Relaxed structures: Nb3V

In Nb3V, every Nb atom was replaced by Zr, Mo or Hf. Each began in the structure of Nb3V, and the atoms and the lattice relaxed within its symmetry.

Zr3V (Cmcm), relaxed in PBEsol (VASP):
{"group": "Cmcm", "cell": {"a": 9.792, "b": 9.926, "c": 3.283}, "sites": [["V", "4c", 0, 0.4053, 0.25], ["Zr", "4c", 0, 0.1359, 0.75], ["Zr", "8g", 0.2259, 0.3758, 0.75]]}

Mo3V (Cmcm), relaxed in r2SCAN (VASP):
{"group": "Cmcm", "cell": {"a": 8.772, "b": 8.828, "c": 3.115}, "sites": [["Mo", "4c", 0, 0.1261, 0.75], ["Mo", "8g", 0.2469, 0.3749, 0.75], ["V", "4c", 0, 0.3757, 0.25]]}

Hf3V (Cmcm), relaxed in PBEsol (VASP):
{"group": "Cmcm", "cell": {"a": 9.659, "b": 9.829, "c": 3.262}, "sites": [["Hf", "4c", 0, 0.1362, 0.75], ["Hf", "8g", 0.2258, 0.3749, 0.75], ["V", "4c", 0, 0.4057, 0.25]]}

Zr3V (Cmcm), held on the lattice of Nb3V, relaxed in r2SCAN (VASP):
{"group": "Cmcm", "cell": {"a": 8.833, "b": 9.399, "c": 3.249}, "sites": [["V", "4c", 0, 0.392, 0.25], ["Zr", "4c", 0, 0.1324, 0.75], ["Zr", "8g", 0.2273, 0.3737, 0.75]]}

Zr3V (Cmcm), held on the lattice of Nb3V, relaxed in PBEsol (VASP):
{"group": "Cmcm", "cell": {"a": 8.93, "b": 9.157, "c": 3.208}, "sites": [["V", "4c", 0, 0.392, 0.25], ["Zr", "4c", 0, 0.1338, 0.75], ["Zr", "8g", 0.232, 0.3747, 0.75]]}
